Relaxed structures: SrTiO3

In SrTiO3, one O atom in 24 was replaced by C, Si or Br. All runs used one cell of 40 atoms, in which the atoms and the lattice relaxed.

C substituting for O in SrTiO3 (Pm-3m), 1 in 24, spin-polarized, relaxed in r2SCAN:
{"group": "P4/mmm", "cell": {"a": 7.813, "c": 7.924}, "sites": [["C", "1a", 0, 0, 0], ["O", "1b", 0, 0, 0.5], ["O", "1c", 0.5, 0.5, 0], ["O", "1d", 0.5, 0.5, 0.5], ["O", "2e", 0, 0.5, 0.5], ["O", "2f", 0, 0.5, 0], ["O", "8s", 0, 0.2511, 0.2518], ["O", "8t", 0.2506, 0.5, 0.2498], ["Sr", "4j", 0.2541, 0.2541, 0], ["Sr", "4k", 0.2511, 0.2511, 0.5], ["Ti", "2g", 0, 0, 0.2585], ["Ti", "2h", 0.5, 0.5, 0.2509], ["Ti", "4i", 0, 0.5, 0.25]]}

C substituting for O in SrTiO3 (Pm-3m), 1 in 24, spin-polarized, relaxed in PBEsol:
{"group": "P4/mmm", "cell": {"a": 7.782, "c": 7.883}, "sites": [["C", "1a", 0, 0, 0], ["O", "1b", 0, 0, 0.5], ["O", "1c", 0.5, 0.5, 0], ["O", "1d", 0.5, 0.5, 0.5], ["O", "2e", 0, 0.5, 0.5], ["O", "2f", 0, 0.5, 0], ["O", "8s", 0, 0.251, 0.2513], ["O", "8t", 0.2506, 0.5, 0.2499], ["Sr", "4j", 0.2538, 0.2538, 0], ["Sr", "4k", 0.2513, 0.2513, 0.5], ["Ti", "2g", 0, 0, 0.258], ["Ti", "2h", 0.5, 0.5, 0.2507], ["Ti", "4i", 0, 0.5, 0.2498]]}

C substituting for O in SrTiO3 (Pm-3m), 1 in 24, spin-polarized, relaxed in r2SCAN+rVV10:
{"group": "P4/mmm", "cell": {"a": 7.793, "c": 7.902}, "sites": [["C", "1a", 0, 0, 0], ["O", "1b", 0, 0, 0.5], ["O", "1c", 0.5, 0.5, 0], ["O", "1d", 0.5, 0.5, 0.5], ["O", "2e", 0, 0.5, 0.5], ["O", "2f", 0, 0.5, 0], ["O", "8s", 0, 0.2511, 0.2518], ["O", "8t", 0.2506, 0.5, 0.2498], ["Sr", "4j", 0.254, 0.254, 0], ["Sr", "4k", 0.2511, 0.2511, 0.5], ["Ti", "2g", 0, 0, 0.2585], ["Ti", "2h", 0.5, 0.5, 0.2509], ["Ti", "4i", 0, 0.5, 0.25]]}

Si substituting for O in SrTiO3 (Pm-3m), 1 in 24, spin-polarized, relaxed in r2SCAN:
{"group": "P4/mmm", "cell": {"a": 7.813, "c": 8.199}, "sites": [["O", "1b", 0, 0, 0.5], ["O", "1c", 0.5, 0.5, 0], ["O", "1d", 0.5, 0.5, 0.5], ["O", "2e", 0, 0.5, 0.5], ["O", "2f", 0, 0.5, 0], ["O", "8s", 0, 0.2523, 0.2653], ["O", "8t", 0.2519, 0.5, 0.2487], ["Si", "1a", 0, 0, 0], ["Sr", "4j", 0.2672, 0.2672, 0], ["Sr", "4k", 0.253, 0.253, 0.5], ["Ti", "2g", 0, 0, 0.2779], ["Ti", "2h", 0.5, 0.5, 0.2556], ["Ti", "4i", 0, 0.5, 0.2533]]}

Si substituting for O in SrTiO3 (Pm-3m), 1 in 24, spin-polarized, relaxed in PBEsol:
{"group": "P4/mmm", "cell": {"a": 7.784, "c": 8.136}, "sites": [["O", "1b", 0, 0, 0.5], ["O", "1c", 0.5, 0.5, 0], ["O", "1d", 0.5, 0.5, 0.5], ["O", "2e", 0, 0.5, 0.5], ["O", "2f", 0, 0.5, 0], ["O", "8s", 0, 0.2526, 0.2654], ["O", "8t", 0.2521, 0.5, 0.2482], ["Si", "1a", 0, 0, 0], ["Sr", "4j", 0.2669, 0.2669, 0], ["Sr", "4k", 0.2524, 0.2524, 0.5], ["Ti", "2g", 0, 0, 0.277], ["Ti", "2h", 0.5, 0.5, 0.2554], ["Ti", "4i", 0, 0.5, 0.2532]]}

Si substituting for O in SrTiO3 (Pm-3m), 1 in 24, spin-polarized, relaxed in r2SCAN+rVV10:
{"group": "P4/mmm", "cell": {"a": 7.794, "c": 8.171}, "sites": [["O", "1b", 0, 0, 0.5], ["O", "1c", 0.5, 0.5, 0], ["O", "1d", 0.5, 0.5, 0.5], ["O", "2e", 0, 0.5, 0.5], ["O", "2f", 0, 0.5, 0], ["O", "8s", 0, 0.2523, 0.2652], ["O", "8t", 0.2519, 0.5, 0.2487], ["Si", "1a", 0, 0, 0], ["Sr", "4j", 0.2669, 0.2669, 0], ["Sr", "4k", 0.2529, 0.2529, 0.5], ["Ti", "2g", 0, 0, 0.2777], ["Ti", "2h", 0.5, 0.5, 0.2554], ["Ti", "4i", 0, 0.5, 0.2532]]}

Br substituting for O in SrTiO3 (Pm-3m), 1 in 24, relaxed in r2SCAN:
{"group": "P4/mmm", "cell": {"a": 7.803, "c": 8.215}, "sites": [["Br", "1a", 0, 0, 0], ["O", "1b", 0, 0, 0.5], ["O", "1c", 0.5, 0.5, 0], ["O", "1d", 0.5, 0.5, 0.5], ["O", "2e", 0, 0.5, 0.5], ["O", "2f", 0, 0.5, 0], ["O", "8s", 0, 0.2502, 0.2668], ["O", "8t", 0.2514, 0.5, 0.2485], ["Sr", "4j", 0.268, 0.268, 0], ["Sr", "4k", 0.255, 0.255, 0.5], ["Ti", "2g", 0, 0, 0.2839], ["Ti", "2h", 0.5, 0.5, 0.2551], ["Ti", "4i", 0, 0.5, 0.254]]}

Br substituting for O in SrTiO3 (Pm-3m), 1 in 24, relaxed in PBEsol:
{"group": "P4/mmm", "cell": {"a": 7.77, "c": 8.171}, "sites": [["Br", "1a", 0, 0, 0], ["O", "1b", 0, 0, 0.5], ["O", "1c", 0.5, 0.5, 0], ["O", "1d", 0.5, 0.5, 0.5], ["O", "2e", 0, 0.5, 0.5], ["O", "2f", 0, 0.5, 0], ["O", "8s", 0, 0.2502, 0.2665], ["O", "8t", 0.2513, 0.5, 0.248], ["Sr", "4j", 0.2681, 0.2681, 0], ["Sr", "4k", 0.2549, 0.2549, 0.5], ["Ti", "2g", 0, 0, 0.2834], ["Ti", "2h", 0.5, 0.5, 0.2549], ["Ti", "4i", 0, 0.5, 0.2535]]}

Br substituting for O in SrTiO3 (Pm-3m), 1 in 24, relaxed in r2SCAN+rVV10:
{"group": "P4/mmm", "cell": {"a": 7.784, "c": 8.187}, "sites": [["Br", "1a", 0, 0, 0], ["O", "1b", 0, 0, 0.5], ["O", "1c", 0.5, 0.5, 0], ["O", "1d", 0.5, 0.5, 0.5], ["O", "2e", 0, 0.5, 0.5], ["O", "2f", 0, 0.5, 0], ["O", "8s", 0, 0.2502, 0.2664], ["O", "8t", 0.2513, 0.5, 0.2484], ["Sr", "4j", 0.2677, 0.2677, 0], ["Sr", "4k", 0.2551, 0.2551, 0.5], ["Ti", "2g", 0, 0, 0.2836], ["Ti", "2h", 0.5, 0.5, 0.2549], ["Ti", "4i", 0, 0.5, 0.2538]]}
